Relaxed structures: Gd3CuSnS7

One point defect at a time was put into Gd3CuSnS7: S vacancy (site 1 of 3); S vacancy (site 3 of 3); Gd vacancy. The perfect cell has 24 atoms. Its lattice was held, and the atoms relaxed.

Gd3CuSnS7 (P63), spin-polarized, relaxed in PBEsol:
{"group": "P6_3", "cell": {"a": 9.781, "c": 6.003}, "sites": [["Cu", "2a", 0, 0, 0.085], ["Gd", "6c", 0.1424, 0.3584, 0.0067], ["S", "2b", "1/3", "2/3", 0.8309], ["S", "6c", 0.0809, 0.5661, 0.2585], ["S", "6c", 0.1069, 0.2592, 0.5593], ["Sn", "2b", "1/3", "2/3", 0.4372]]}

A neutral S vacancy (site 1 of 3) in Gd3CuSnS7 (P63), 24-atom cell, spin-polarized, relaxed in PBEsol:
{"group": "P3", "cell": {"a": 9.781, "c": 6.003}, "sites": [["Cu", "1a", 0, 0, 0.0866], ["Cu", "1a", 0, 0, 0.5882], ["Gd", "3d", 0.1358, 0.3571, 0.0147], ["Gd", "3d", 0.3588, 0.2223, 0.498], ["S", "1c", "2/3", "1/3", 0.3243], ["S", "3d", 0.0953, 0.5758, 0.2496], ["S", "3d", 0.1041, 0.2598, 0.5596], ["S", "3d", 0.2583, 0.1542, 0.0574], ["S", "3d", 0.5117, 0.0803, 0.7509], ["Sn", "1b", "1/3", "2/3", 0.5024], ["Sn", "1c", "2/3", "1/3", 0.931]]}

A neutral S vacancy (site 3 of 3) in Gd3CuSnS7 (P63), 24-atom cell, spin-polarized, relaxed in PBEsol:
23
Lattice="0 0 6.0035 9.7813 0 0 -4.8907 8.4709 0" pbc="T T T"
Gd 2.462 6.601 0.032
Gd -2.092 7.261 0.013
S 1.794 1.291 0.336
S 7.758 0.882 0.353
S 5.123 6.292 0.384
Cu 0 0.03 0.678
S 0.26 7.764 1.525
S 1.636 4.254 1.584
S -1.979 4.732 1.553
S 4.882 2.837 1.968
Sn -0.029 5.646 2.616
Gd 6.934 1.151 3.004
Gd 2.458 1.816 3.042
Gd 5.268 5.461 3.04
S 3.169 7.218 3.399
S -2.956 7.625 3.384
Cu -0.049 0.351 3.55
S 4.631 0.664 4.533
S 6.949 3.616 4.492
S 3.215 4.104 4.553
S 0.005 5.605 4.977
Sn 4.954 2.799 5.609
Gd -0.377 2.982 5.974

A neutral Gd vacancy in Gd3CuSnS7 (P63), 24-atom cell, spin-polarized, relaxed in PBEsol:
23
Lattice="0 0 6.0035 9.7813 0 0 -4.8907 8.4709 0" pbc="T T T"
Gd 2.31 6.595 0.013
Gd -1.996 7.146 0.006
S 7.629 0.82 0.293
S 2.016 1.2 0.442
S 5.055 6.784 0.359
Cu -0.044 0.552 0.909
S -2.096 4.799 1.562
S 0.222 7.696 1.599
S 1.913 4.426 1.726
S 4.88 2.838 1.955
Sn -0.054 5.509 2.636
S -0.247 1.898 2.751
Gd 6.897 1.162 2.929
Gd 2.482 1.874 3.038
Gd 5.236 5.424 2.966
S 3.065 7.171 3.384
S -2.871 7.569 3.4
Cu 4.884 8.393 3.734
S 6.886 3.71 4.462
S 4.639 0.653 4.557
S 3.249 4.135 4.609
S -0.012 5.457 4.999
Sn 4.999 2.804 5.588
